Relaxed structures: InAlNSb

In InAlNSb, every In atom was replaced by B or As. Each began in the structure of InAlNSb, and the atoms and the lattice relaxed within its symmetry.

InAlNSb (R3m), relaxed in PBE (VASP):
{"group": "R3m", "cell": {"a": 3.947, "c": 19.811}, "sites": [["Al", "3a", 0, 0, 0.024], ["In", "3a", 0, 0, 0.4814], ["N", "3a", 0, 0, 0.1183], ["Sb", "3a", 0, 0, 0.6263]]}

InAlNSb (R3m), relaxed in vdW-DF2 (SIESTA):
{"group": "R3m", "cell": {"a": 4.12, "c": 20.325}, "sites": [["Al", "3a", 0, 0, 0.0226], ["In", "3a", 0, 0, 0.4828], ["N", "3a", 0, 0, 0.1161], ["Sb", "3a", 0, 0, 0.6284]]}

AsAlNSb (R3m), unstable to distortion according to a learned potential, relaxed in r2SCAN (our DFT code):
{"group": "R3m", "cell": {"a": 4.069, "c": 17.194}, "sites": [["Al", "3a", 0, 0, 0.9786], ["As", "3a", 0, 0, 0.5262], ["N", "3a", 0, 0, 0.8701], ["Sb", "3a", 0, 0, 0.3751]]}

AsAlNSb (R3m), unstable to distortion according to a learned potential, relaxed in PBE (VASP):
{"group": "R3m", "cell": {"a": 4.09, "c": 17.405}, "sites": [["Al", "3a", 0, 0, 0.9781], ["As", "3a", 0, 0, 0.5268], ["N", "3a", 0, 0, 0.8701], ["Sb", "3a", 0, 0, 0.375]]}

AsAlNSb (R3m), unstable to distortion according to a learned potential, relaxed in vdW-DF2 (SIESTA):
{"group": "R3m", "cell": {"a": 4.271, "c": 18.02}, "sites": [["Al", "3a", 0, 0, 0.9803], ["As", "3a", 0, 0, 0.5238], ["N", "3a", 0, 0, 0.8734], ["Sb", "3a", 0, 0, 0.3725]]}

AsAlNSb (R3m), held on the lattice of InAlNSb, relaxed in r2SCAN (our DFT code):
{"group": "R3m", "cell": {"a": 3.911, "c": 19.557}, "sites": [["Al", "3a", 0, 0, 0.9716], ["As", "3a", 0, 0, 0.5265], ["N", "3a", 0, 0, 0.8752], ["Sb", "3a", 0, 0, 0.3768]]}

AsAlNSb (R3m), held on the lattice of InAlNSb, relaxed in PBEsol (our DFT code):
{"group": "R3m", "cell": {"a": 3.877, "c": 19.637}, "sites": [["Al", "3a", 0, 0, 0.0305], ["As", "3a", 0, 0, 0.4715], ["N", "3a", 0, 0, 0.1264], ["Sb", "3a", 0, 0, 0.6216]]}

AsAlNSb (R3m), held on the lattice of InAlNSb, relaxed in PBE (VASP):
{"group": "R3m", "cell": {"a": 3.947, "c": 19.813}, "sites": [["Al", "3a", 0, 0, 0.9702], ["As", "3a", 0, 0, 0.528], ["N", "3a", 0, 0, 0.8748], ["Sb", "3a", 0, 0, 0.377]]}

AsAlNSb (R3m), held on the lattice of InAlNSb, relaxed in vdW-DF2 (SIESTA):
{"group": "R3m", "cell": {"a": 4.12, "c": 20.32}, "sites": [["Al", "3a", 0, 0, 0.0249], ["As", "3a", 0, 0, 0.4779], ["N", "3a", 0, 0, 0.1208], ["Sb", "3a", 0, 0, 0.6263]]}
